Relaxed structures: CdAl2HfO6

Biaxial strain was applied to CdAl2HfO6 in the (0001) plane. Positive strain is tensile. Indices refer to the conventional cell of the ordered crystal (P-3m1). The atoms and the rest of the lattice relaxed, so that the only stress is the imposed one.

CdAl2HfO6 (P-3m1), -1.5% biaxial strain in the (0001) plane, relaxed in PBE (VASP):
{"group": "P-3m1", "cell": {"a": 3.354, "c": 11.634}, "sites": [["Al", "2d", "1/3", "2/3", 0.7426], ["Cd", "1a", 0, 0, 0], ["Hf", "1b", 0, 0, 0.5], ["O", "2c", 0, 0, 0.2931], ["O", "2d", "1/3", "2/3", 0.5721], ["O", "2d", "1/3", "2/3", 0.8897]]}

CdAl2HfO6 (P-3m1), +1.5% biaxial strain in the (0001) plane, relaxed in PBE (VASP):
{"group": "P-3m1", "cell": {"a": 3.456, "c": 11.294}, "sites": [["Al", "2d", "1/3", "2/3", 0.7395], ["Cd", "1a", 0, 0, 0], ["Hf", "1b", 0, 0, 0.5], ["O", "2c", 0, 0, 0.2954], ["O", "2d", "1/3", "2/3", 0.5696], ["O", "2d", "1/3", "2/3", 0.8911]]}

CdAl2HfO6 (P-3m1), +3% biaxial strain in the (0001) plane, relaxed in PBE (VASP):
{"group": "P-3m1", "cell": {"a": 3.507, "c": 11.146}, "sites": [["Al", "2d", "1/3", "2/3", 0.7384], ["Cd", "1a", 0, 0, 0], ["Hf", "1b", 0, 0, 0.5], ["O", "2c", 0, 0, 0.296], ["O", "2d", "1/3", "2/3", 0.5683], ["O", "2d", "1/3", "2/3", 0.892]]}

CdAl2HfO6 (P-3m1), +3% biaxial strain in the (0001) plane, other dimensions held, relaxed in PBE (VASP):
{"group": "P-3m1", "cell": {"a": 3.507, "c": 11.455}, "sites": [["Al", "2d", "1/3", "2/3", 0.7379], ["Cd", "1a", 0, 0, 0], ["Hf", "1b", 0, 0, 0.5], ["O", "2c", 0, 0, 0.2974], ["O", "2d", "1/3", "2/3", 0.5686], ["O", "2d", "1/3", "2/3", 0.8889]]}
